Relaxed structures: TaIr3Ga2

In TaIr3Ga2 at 5 GPa, every Ta atom was replaced by Ti, V, Zr or Nb. Each began in the structure of TaIr3Ga2, and the atoms and the lattice relaxed at 5 GPa within its symmetry.

TaIr3Ga2 (P4/mmm), at 5 GPa, relaxed in optB88-vdW (VASP):
{"group": "P4/mmm", "cell": {"a": 2.927, "c": 10.213}, "sites": [["Ga", "2g", 0, 0, 0.3424], ["Ir", "1d", 0.5, 0.5, 0.5], ["Ir", "2h", 0.5, 0.5, 0.1855], ["Ta", "1a", 0, 0, 0]]}

TaIr3Ga2 (P4/mmm), at 5 GPa, relaxed in r2SCAN+SOC (our DFT code):
{"group": "P4/mmm", "cell": {"a": 2.904, "c": 10.091}, "sites": [["Ga", "2g", 0, 0, 0.3427], ["Ir", "1d", 0.5, 0.5, 0.5], ["Ir", "2h", 0.5, 0.5, 0.1875], ["Ta", "1a", 0, 0, 0]]}

TaIr3Ga2 (P4/mmm), at 5 GPa, relaxed in r2SCAN-L (VASP):
{"group": "P4/mmm", "cell": {"a": 2.92, "c": 10.149}, "sites": [["Ga", "2g", 0, 0, 0.3425], ["Ir", "1d", 0.5, 0.5, 0.5], ["Ir", "2h", 0.5, 0.5, 0.187], ["Ta", "1a", 0, 0, 0]]}

TaIr3Ga2 (P4/mmm), at 5 GPa, relaxed in vdW-DF-C09 (SIESTA):
{"group": "P4/mmm", "cell": {"a": 2.901, "c": 10.19}, "sites": [["Ga", "2g", 0, 0, 0.3419], ["Ir", "1d", 0.5, 0.5, 0.5], ["Ir", "2h", 0.5, 0.5, 0.1838], ["Ta", "1a", 0, 0, 0]]}

TiIr3Ga2 (P4/mmm), at 5 GPa, relaxed in r2SCAN (our DFT code):
{"group": "P4/mmm", "cell": {"a": 2.907, "c": 9.882}, "sites": [["Ga", "2g", 0, 0, 0.3383], ["Ir", "1d", 0.5, 0.5, 0.5], ["Ir", "2h", 0.5, 0.5, 0.1779], ["Ti", "1a", 0, 0, 0]]}

TiIr3Ga2 (P4/mmm), at 5 GPa, relaxed in PBEsol (our DFT code):
{"group": "P4/mmm", "cell": {"a": 2.89, "c": 9.895}, "sites": [["Ga", "2g", 0, 0, 0.3378], ["Ir", "1d", 0.5, 0.5, 0.5], ["Ir", "2h", 0.5, 0.5, 0.1767], ["Ti", "1a", 0, 0, 0]]}

TiIr3Ga2 (P4/mmm), at 5 GPa, relaxed in r2SCAN+SOC (our DFT code):
{"group": "P4/mmm", "cell": {"a": 2.907, "c": 9.884}, "sites": [["Ga", "2g", 0, 0, 0.3384], ["Ir", "1d", 0.5, 0.5, 0.5], ["Ir", "2h", 0.5, 0.5, 0.178], ["Ti", "1a", 0, 0, 0]]}

TiIr3Ga2 (P4/mmm), at 5 GPa, relaxed in r2SCAN-L (VASP):
{"group": "P4/mmm", "cell": {"a": 2.921, "c": 9.935}, "sites": [["Ga", "2g", 0, 0, 0.338], ["Ir", "1d", 0.5, 0.5, 0.5], ["Ir", "2h", 0.5, 0.5, 0.1768], ["Ti", "1a", 0, 0, 0]]}

TiIr3Ga2 (P4/mmm), at 5 GPa, relaxed in HSE06 (our DFT code):
{"group": "P4/mmm", "cell": {"a": 2.902, "c": 9.868}, "sites": [["Ga", "2g", 0, 0, 0.338], ["Ir", "1d", 0.5, 0.5, 0.5], ["Ir", "2h", 0.5, 0.5, 0.1774], ["Ti", "1a", 0, 0, 0]]}

VIr3Ga2 (P4/mmm), at 5 GPa, relaxed in r2SCAN (our DFT code):
{"group": "P4/mmm", "cell": {"a": 2.837, "c": 10.091}, "sites": [["Ga", "2g", 0, 0, 0.3365], ["Ir", "1d", 0.5, 0.5, 0.5], ["Ir", "2h", 0.5, 0.5, 0.1712], ["V", "1a", 0, 0, 0]]}

VIr3Ga2 (P4/mmm), at 5 GPa, relaxed in PBEsol (our DFT code):
{"group": "P4/mmm", "cell": {"a": 2.82, "c": 10.124}, "sites": [["Ga", "2g", 0, 0, 0.3361], ["Ir", "1d", 0.5, 0.5, 0.5], ["Ir", "2h", 0.5, 0.5, 0.1692], ["V", "1a", 0, 0, 0]]}

VIr3Ga2 (P4/mmm), at 5 GPa, relaxed in r2SCAN+SOC (our DFT code):
{"group": "P4/mmm", "cell": {"a": 2.834, "c": 10.107}, "sites": [["Ga", "2g", 0, 0, 0.3366], ["Ir", "1d", 0.5, 0.5, 0.5], ["Ir", "2h", 0.5, 0.5, 0.1711], ["V", "1a", 0, 0, 0]]}

VIr3Ga2 (P4/mmm), at 5 GPa, relaxed in r2SCAN-L (VASP):
{"group": "P4/mmm", "cell": {"a": 2.849, "c": 10.169}, "sites": [["Ga", "2g", 0, 0, 0.3366], ["Ir", "1d", 0.5, 0.5, 0.5], ["Ir", "2h", 0.5, 0.5, 0.1703], ["V", "1a", 0, 0, 0]]}

VIr3Ga2 (P4/mmm), at 5 GPa, relaxed in HSE06 (our DFT code):
{"group": "P4/mmm", "cell": {"a": 2.827, "c": 10.083}, "sites": [["Ga", "2g", 0, 0, 0.3365], ["Ir", "1d", 0.5, 0.5, 0.5], ["Ir", "2h", 0.5, 0.5, 0.1715], ["V", "1a", 0, 0, 0]]}

ZrIr3Ga2 (P4/mmm), at 5 GPa, relaxed in r2SCAN (our DFT code):
{"group": "P4/mmm", "cell": {"a": 2.971, "c": 10.02}, "sites": [["Ga", "2g", 0, 0, 0.3436], ["Ir", "1d", 0.5, 0.5, 0.5], ["Ir", "2h", 0.5, 0.5, 0.194], ["Zr", "1a", 0, 0, 0]]}

ZrIr3Ga2 (P4/mmm), at 5 GPa, relaxed in PBEsol (our DFT code):
{"group": "P4/mmm", "cell": {"a": 2.953, "c": 10.015}, "sites": [["Ga", "2g", 0, 0, 0.3433], ["Ir", "1d", 0.5, 0.5, 0.5], ["Ir", "2h", 0.5, 0.5, 0.1933], ["Zr", "1a", 0, 0, 0]]}

ZrIr3Ga2 (P4/mmm), at 5 GPa, relaxed in r2SCAN+SOC (our DFT code):
{"group": "P4/mmm", "cell": {"a": 2.973, "c": 10.006}, "sites": [["Ga", "2g", 0, 0, 0.3438], ["Ir", "1d", 0.5, 0.5, 0.5], ["Ir", "2h", 0.5, 0.5, 0.1944], ["Zr", "1a", 0, 0, 0]]}

ZrIr3Ga2 (P4/mmm), at 5 GPa, relaxed in r2SCAN-L (VASP):
{"group": "P4/mmm", "cell": {"a": 2.986, "c": 10.065}, "sites": [["Ga", "2g", 0, 0, 0.3433], ["Ir", "1d", 0.5, 0.5, 0.5], ["Ir", "2h", 0.5, 0.5, 0.1931], ["Zr", "1a", 0, 0, 0]]}

ZrIr3Ga2 (P4/mmm), at 5 GPa, relaxed in HSE06 (our DFT code):
{"group": "P4/mmm", "cell": {"a": 2.964, "c": 10.006}, "sites": [["Ga", "2g", 0, 0, 0.3434], ["Ir", "1d", 0.5, 0.5, 0.5], ["Ir", "2h", 0.5, 0.5, 0.1934], ["Zr", "1a", 0, 0, 0]]}

NbIr3Ga2 (P4/mmm), at 5 GPa, relaxed in r2SCAN (our DFT code):
{"group": "P4/mmm", "cell": {"a": 2.903, "c": 10.111}, "sites": [["Ga", "2g", 0, 0, 0.3422], ["Ir", "1d", 0.5, 0.5, 0.5], ["Ir", "2h", 0.5, 0.5, 0.189], ["Nb", "1a", 0, 0, 0]]}

NbIr3Ga2 (P4/mmm), at 5 GPa, relaxed in PBEsol (our DFT code):
{"group": "P4/mmm", "cell": {"a": 2.89, "c": 10.096}, "sites": [["Ga", "2g", 0, 0, 0.3419], ["Ir", "1d", 0.5, 0.5, 0.5], ["Ir", "2h", 0.5, 0.5, 0.1876], ["Nb", "1a", 0, 0, 0]]}

NbIr3Ga2 (P4/mmm), at 5 GPa, relaxed in optB88-vdW (VASP):
{"group": "P4/mmm", "cell": {"a": 2.923, "c": 10.219}, "sites": [["Ga", "2g", 0, 0, 0.3417], ["Ir", "1d", 0.5, 0.5, 0.5], ["Ir", "2h", 0.5, 0.5, 0.1867], ["Nb", "1a", 0, 0, 0]]}

NbIr3Ga2 (P4/mmm), at 5 GPa, relaxed in r2SCAN+SOC (our DFT code):
{"group": "P4/mmm", "cell": {"a": 2.904, "c": 10.109}, "sites": [["Ga", "2g", 0, 0, 0.3424], ["Ir", "1d", 0.5, 0.5, 0.5], ["Ir", "2h", 0.5, 0.5, 0.1891], ["Nb", "1a", 0, 0, 0]]}

NbIr3Ga2 (P4/mmm), at 5 GPa, relaxed in r2SCAN-L (VASP):
{"group": "P4/mmm", "cell": {"a": 2.917, "c": 10.166}, "sites": [["Ga", "2g", 0, 0, 0.342], ["Ir", "1d", 0.5, 0.5, 0.5], ["Ir", "2h", 0.5, 0.5, 0.1882], ["Nb", "1a", 0, 0, 0]]}

NbIr3Ga2 (P4/mmm), at 5 GPa, relaxed in HSE06 (our DFT code):
{"group": "P4/mmm", "cell": {"a": 2.892, "c": 10.114}, "sites": [["Ga", "2g", 0, 0, 0.3421], ["Ir", "1d", 0.5, 0.5, 0.5], ["Ir", "2h", 0.5, 0.5, 0.1883], ["Nb", "1a", 0, 0, 0]]}

NbIr3Ga2 (P4/mmm), at 5 GPa, relaxed in vdW-DF-C09 (SIESTA):
{"group": "P4/mmm", "cell": {"a": 2.9, "c": 10.189}, "sites": [["Ga", "2g", 0, 0, 0.3416], ["Ir", "1d", 0.5, 0.5, 0.5], ["Ir", "2h", 0.5, 0.5, 0.1849], ["Nb", "1a", 0, 0, 0]]}
